Computed properties of W4Te3Se9 (P1)

W4Te3Se9 was modelled from NbTe3 (Cmcm) by replacing Nb by W, then replacing 75% of the Te by Se in an ordered pattern.

r2SCAN+rVV10: meta-GGA DFT (our DFT code), gave the structure
HSE06: hybrid DFT (our DFT code), at the r2SCAN+rVV10 geometry
rVV10: plane-wave DFT (our DFT code), relaxed for itself

Computing times, on virtual CPUs of a shared AMD EPYC server
Method | k-points | One run
r2SCAN+rVV10 (our DFT code) | 5×5×5 | 4.7 min on 2 CPUs
r2SCAN+rVV10 (VASP) | 5×5×5 | not given
rVV10 (our DFT code) | 5×5×5 | 3.2 min on 2 CPUs
r2SCAN (our DFT code) | 5×5×5 | 2.8 min on 2 CPUs
HSE06 (our DFT code) | 5×5×5 | 3.1 min on 16 CPUs
One run is the wall time to compute the 16-atom cell from scratch, at fixed geometry with those k-points, plus any analysis of its bands, orbitals and charges, which differs between methods.

HSE06 tends to make a metal's bands too wide and its moments too large, so a GGA is often nearer to measurement. The density of states is a broadened average over interpolated bands, and can be 20% or more from the value at the Fermi level itself.

The crystal is triclinic (P1). Its primitive cell in POSCAR format:
W4Te3Se9
1.0
0.0154 -1.6881 6.4356
0.0046 6.7604 0.0021
-8.073 -3.3858 -0.0225
W Se Te
4 9 3
Direct
0.46 0.9882 0.7447
0.4606 0.4911 0.7513
0.5314 0.005 0.2531
0.5317 0.5125 0.2534
0.1676 0.1661 0.7428
0.168 0.6637 0.7475
0.8308 0.8365 0.2509
0.8247 0.3291 0.2534
0.3116 0.7902 0.4279
0.315 0.2955 0.4292
0.6854 0.2071 0.5712
0.6789 0.89 0.9347
0.3131 0.6099 0.0687
0.7247 0.716 0.5703
0.7187 0.3962 0.9363
0.2777 0.1029 0.0647

Property | r2SCAN+rVV10 | HSE06 | rVV10
Formation energy (eV/atom) | −0.196 | n/a | −0.102
Volume per atom (Å³) | 21.95 | n/a | 22.93
Density of states within 0.4 eV of E_F (states/eV per atom) | 0.39 | 0.31 | 0.45

It has no band gap in r2SCAN+rVV10, and the states at the Fermi level are mainly Se p and W d. It has none in HSE06 either.

Its r2SCAN+rVV10 energy of mixing from WTe3 and WSe3 in the Cmcm structure is +5 meV/atom.